Crystal record: YbHfWO6 (P4mm)

The starting structure is that of EuTa2O6 (Pmmm), with Ta replaced by equal parts of Hf and W and Eu replaced by Yb in one ordered arrangement.

We optimised the atoms and lattice with plane-wave PBEsol in VASP, keeping the symmetry. We then ran r2SCAN (our DFT code) and PBE (our DFT code) on the result. For comparison we relaxed it with the machine-learned potential PET-OMat-S.

Computing times, on virtual CPUs of a shared Intel Xeon (Granite Rapids) server
Method | k-points | One run
PBEsol (VASP) | 9×9×4 | not given
PBE (our DFT code) | 9×9×4 | 8.2 min on 1 CPU
r2SCAN (our DFT code) | 9×9×4 | 10 min on 1 CPU
PET-OMat-S | n/a | under 1 s on 1 CPU
One run is the wall time to compute the 9-atom cell from scratch, at fixed geometry with those k-points, plus any analysis of its bands, orbitals and charges, which differs between methods.

A machine-learned potential finds that this structure, once disturbed, distorts and gains at least 105 meV per atom. The density of states is a broadened average over interpolated bands, and can be 20% or more from the value at the Fermi level itself. Spin-orbit coupling is left out of the properties listed below, though the crystal holds W. PBEsol: The 4f electrons are frozen in the core as in Yb2+, so there are no 4f levels or moments. PBEsol (VASP): With the Yb_2 pseudopotential, volumes can be far from those in all-electron runs with the same functional: YbO's is 5% smaller and YbF2's over 10% smaller, while YbS's is 4% larger.

data_YbHfWO6
_symmetry_space_group_name_H-M 'P4mm'
_symmetry_Int_Tables_number 99
_cell_length_a 3.865
_cell_length_b 3.865
_cell_length_c 8.027
_cell_angle_alpha 90
_cell_angle_beta 90
_cell_angle_gamma 90
loop_
_atom_site_label
_atom_site_fract_x
_atom_site_fract_y
_atom_site_fract_z
O1 0 0.5 0.2029
O2 0 0.5 0.7625
O3 0.5 0.5 0.5202
O4 0.5 0.5 0.9854
Yb1 0 0 0.0388
Hf1 0.5 0.5 0.2711
W1 0.5 0.5 0.7538

Property | Method and value
Band gap (eV) | PBEsol gives 0.22, r2SCAN gives 0.00, PBE gives 0.00
Formation energy (eV/atom) | PBEsol gives −3.031
Volume per atom (Å³) | PBEsol gives 13.32, PET-OMat-S gives 14.03
Density of states at E_F (states/eV per atom) | r2SCAN gives 0.63, PBE gives 0.63

In our DFT code, PBEsol gives a band gap of 0.00 eV.

At 0 K, PET-OMat-S finds it unstable, with imaginary vibration at the zone centre (down to 95i cm⁻¹).